Tetragonal MgBePbGeP4 from first principles

MgBePbGeP4 was built from MgBeSi2P4 (I-4) by replacing Si by Pb, then replacing 50% of the Pb by Ge in an ordered pattern.

Method
We optimised the atoms and lattice with plane-wave r2SCAN in VASP, keeping the symmetry. For comparison we relaxed it with the hybrid HSE06 (VASP) and PBEsol (VASP).

Computing times, on virtual CPUs of a shared Intel Xeon server
Method | k-points | One run
r2SCAN (VASP) | 6×6×6 | not given
PBEsol (VASP) | 6×6×6 | not given
GLLB-SC (GPAW) | 6×6×6 | 1.9 min on 2 CPUs
M05 (VASP) | 3×3×3 | not given
HSE06 (VASP) | 3×3×3 | not given
One run is the wall time to compute the 8-atom cell from scratch, at fixed geometry with those k-points, plus any analysis of its bands, orbitals and charges, which differs between methods. Semilocal runs correct the energies, forces and stresses of HSE06 (VASP) for a coarse k-mesh, and a single run's time leaves them out.

Spin-orbit coupling is left out of the properties listed below, though the crystal holds Pb. The formation energy's elemental references include orthorhombic P. The HSE06 k-mesh is coarse, which can put its gap about 0.05 eV off.

Structure
The crystal is tetragonal (I-4). Its primitive cell in extended XYZ format, in Å:
8
Lattice="-2.8024 2.8024 5.4614 2.8024 -2.8024 5.4614 2.8024 2.8024 -5.4614" pbc="T T T"
Be 2.802 0 2.731
Mg 0 0 0
Ge 0 0 5.461
Pb 0 2.802 2.731
P 1.507 -1.139 4.09
P 1.663 1.295 1.372
P 1.295 3.941 -1.372
P 1.139 1.507 6.833

Properties
Property | r2SCAN | HSE06 | PBEsol
Band gap (eV) | 0.67 | 1.18 | 0.38
Formation energy (eV/atom) | −0.244 | −0.215 | −0.147
Volume per atom (Å³) | 21.45 | 21.26 | 21.20
Bulk modulus (GPa) | 71 | n/a | 69
Harmonic-mean electron mass (m_e) | 0.338 | 0.346 | 0.317
Harmonic-mean hole mass (m_e) | 0.24 | 0.25 | 0.20

In r2SCAN the gap is indirect; the valence edge is mainly P p; the conduction edge is mainly P p and Pb s. M05 typically makes a semiconductor's gap 0.8 eV too wide. The hybrid M05 in the program VASP disagrees on the band gap, giving 2.00 eV.

Stability
At 0 K, PBEsol finds no imaginary vibration at the zone centre. Its r2SCAN energy of mixing from MgBePb2P4 and MgBeGe2P4 in the I-4 structure is −12 meV/atom.